Relaxed structures: PtS2O8

In PtS2O8, one Pt atom in 4 was replaced by Al, V or Sb. All runs used one cell of 44 atoms, in which the atoms and the lattice relaxed.

PtS2O8 (C2/m), relaxed in r2SCAN+D3(BJ):
{"group": "C2/m", "cell": {"a": 9.599, "b": 6.705, "c": 4.546, "beta": 100.8}, "sites": [["O", "4i", 0.1541, 0.5, 0.2368], ["O", "4i", 0.1747, 0, 0.3195], ["O", "8j", 0.1156, 0.1722, 0.7655], ["Pt", "2a", 0, 0, 0], ["S", "4i", 0.1977, 0, 0.6567]]}

PtS2O8 (C2/m), relaxed in rVV10:
{"group": "C2/m", "cell": {"a": 9.608, "b": 6.738, "c": 4.626, "beta": 101.61}, "sites": [["O", "4i", 0.1478, 0.5, 0.228], ["O", "4i", 0.1797, 0, 0.3233], ["O", "8j", 0.1173, 0.1744, 0.7662], ["Pt", "2a", 0, 0, 0], ["S", "4i", 0.2015, 0, 0.661]]}

Al substituting for Pt in PtS2O8 (C2/m), 1 in 4, spin-polarized, relaxed in r2SCAN+D3(BJ):
{"group": "C2/m", "cell": {"a": 9.053, "b": 13.417, "c": 9.496, "beta": 100.05}, "sites": [["Al", "2a", 0, 0, 0], ["O", "4i", 0.1165, 0, 0.6623], ["O", "4i", 0.1273, 0.5, 0.6525], ["O", "4i", 0.1582, 0, 0.1591], ["O", "4i", 0.1641, 0.5, 0.1666], ["O", "8j", 0.1105, 0.0858, 0.8929], ["O", "8j", 0.1138, 0.4138, 0.882], ["O", "8j", 0.1189, 0.1647, 0.383], ["O", "8j", 0.119, 0.3368, 0.3843], ["O", "8j", 0.1226, 0.2519, 0.1511], ["O", "8j", 0.1568, 0.2497, 0.6763], ["Pt", "2b", 0, 0.5, 0], ["Pt", "4h", 0, 0.2503, 0.5], ["S", "4i", 0.1629, 0, 0.8131], ["S", "4i", 0.1775, 0.5, 0.8021], ["S", "8j", 0.1744, 0.2511, 0.3003]]}

Al substituting for Pt in PtS2O8 (C2/m), 1 in 4, spin-polarized, relaxed in rVV10:
{"group": "C2/m", "cell": {"a": 9.187, "b": 13.811, "c": 9.264, "beta": 100.39}, "sites": [["Al", "2a", 0, 0, 0], ["O", "4i", 0.1126, 0, 0.6481], ["O", "4i", 0.126, 0.5, 0.6373], ["O", "4i", 0.1581, 0, 0.1669], ["O", "4i", 0.1656, 0.5, 0.176], ["O", "8j", 0.1095, 0.0846, 0.8891], ["O", "8j", 0.114, 0.4147, 0.8767], ["O", "8j", 0.1196, 0.336, 0.3796], ["O", "8j", 0.1197, 0.1657, 0.3781], ["O", "8j", 0.1203, 0.2522, 0.1358], ["O", "8j", 0.1569, 0.2495, 0.686], ["Pt", "2b", 0, 0.5, 0], ["Pt", "4h", 0, 0.2503, 0.5], ["S", "4i", 0.1611, 0, 0.8048], ["S", "4i", 0.1772, 0.5, 0.7929], ["S", "8j", 0.1737, 0.2513, 0.291]]}

V substituting for Pt in PtS2O8 (C2/m), 1 in 4, spin-polarized, relaxed in r2SCAN+D3(BJ):
{"group": "C2/m", "cell": {"a": 9.105, "b": 13.379, "c": 9.545, "beta": 100.25}, "sites": [["O", "4i", 0.1143, 0, 0.6601], ["O", "4i", 0.1308, 0.5, 0.6512], ["O", "4i", 0.1612, 0, 0.1568], ["O", "4i", 0.1644, 0.5, 0.1696], ["O", "8j", 0.1111, 0.4135, 0.8785], ["O", "8j", 0.1128, 0.086, 0.8904], ["O", "8j", 0.118, 0.3365, 0.3847], ["O", "8j", 0.1187, 0.1639, 0.3833], ["O", "8j", 0.1223, 0.2511, 0.1529], ["O", "8j", 0.1581, 0.2493, 0.675], ["Pt", "2b", 0, 0.5, 0], ["Pt", "4h", 0, 0.2496, 0.5], ["S", "4i", 0.1674, 0, 0.8088], ["S", "4i", 0.1719, 0.5, 0.801], ["S", "8j", 0.1738, 0.2507, 0.3018], ["V", "2a", 0, 0, 0]]}

V substituting for Pt in PtS2O8 (C2/m), 1 in 4, spin-polarized, relaxed in rVV10:
{"group": "C2/m", "cell": {"a": 9.25, "b": 13.565, "c": 9.463, "beta": 101.0}, "sites": [["O", "4i", 0.1093, 0, 0.6511], ["O", "4i", 0.1273, 0.5, 0.6418], ["O", "4i", 0.162, 0, 0.1617], ["O", "4i", 0.1666, 0.5, 0.176], ["O", "8j", 0.1108, 0.4132, 0.8754], ["O", "8j", 0.1115, 0.0861, 0.8882], ["O", "8j", 0.1178, 0.3368, 0.382], ["O", "8j", 0.1179, 0.2515, 0.1432], ["O", "8j", 0.1185, 0.1635, 0.38], ["O", "8j", 0.1597, 0.249, 0.6819], ["Pt", "2b", 0, 0.5, 0], ["Pt", "4h", 0, 0.2494, 0.5], ["S", "4i", 0.1647, 0, 0.8035], ["S", "4i", 0.1704, 0.5, 0.7953], ["S", "8j", 0.1718, 0.2508, 0.2958], ["V", "2a", 0, 0, 0]]}

Sb substituting for Pt in PtS2O8 (C2/m), 1 in 4, spin-polarized, relaxed in r2SCAN+D3(BJ):
{"group": "C2/m", "cell": {"a": 9.222, "b": 13.176, "c": 9.755, "beta": 100.94}, "sites": [["O", "4i", 0.1043, 0.5, 0.6538], ["O", "4i", 0.1277, 0, 0.653], ["O", "4i", 0.1554, 0.5, 0.1741], ["O", "4i", 0.173, 0, 0.1783], ["O", "8j", 0.111, 0.4123, 0.8823], ["O", "8j", 0.1169, 0.1613, 0.3888], ["O", "8j", 0.1173, 0.3363, 0.3861], ["O", "8j", 0.12, 0.2458, 0.1614], ["O", "8j", 0.1253, 0.0895, 0.8763], ["O", "8j", 0.1616, 0.2517, 0.6695], ["Pt", "2b", 0, 0.5, 0], ["Pt", "4h", 0, 0.2497, 0.5], ["S", "4i", 0.1609, 0.5, 0.7991], ["S", "4i", 0.1779, 0, 0.7996], ["S", "8j", 0.1721, 0.248, 0.3076], ["Sb", "2a", 0, 0, 0]]}

Sb substituting for Pt in PtS2O8 (C2/m), 1 in 4, spin-polarized, relaxed in rVV10:
{"group": "C2/m", "cell": {"a": 9.387, "b": 13.292, "c": 9.742, "beta": 101.89}, "sites": [["O", "4i", 0.0976, 0.5, 0.6464], ["O", "4i", 0.1229, 0, 0.6452], ["O", "4i", 0.1572, 0.5, 0.1801], ["O", "4i", 0.1762, 0, 0.1859], ["O", "8j", 0.1106, 0.4116, 0.8802], ["O", "8j", 0.1147, 0.2451, 0.1543], ["O", "8j", 0.1162, 0.1603, 0.387], ["O", "8j", 0.1168, 0.3368, 0.3837], ["O", "8j", 0.1254, 0.0904, 0.8732], ["O", "8j", 0.1639, 0.2523, 0.675], ["Pt", "2b", 0, 0.5, 0], ["Pt", "4h", 0, 0.2497, 0.5], ["S", "4i", 0.1577, 0.5, 0.7945], ["S", "4i", 0.1756, 0, 0.7946], ["S", "8j", 0.1695, 0.2476, 0.3033], ["Sb", "2a", 0, 0, 0]]}
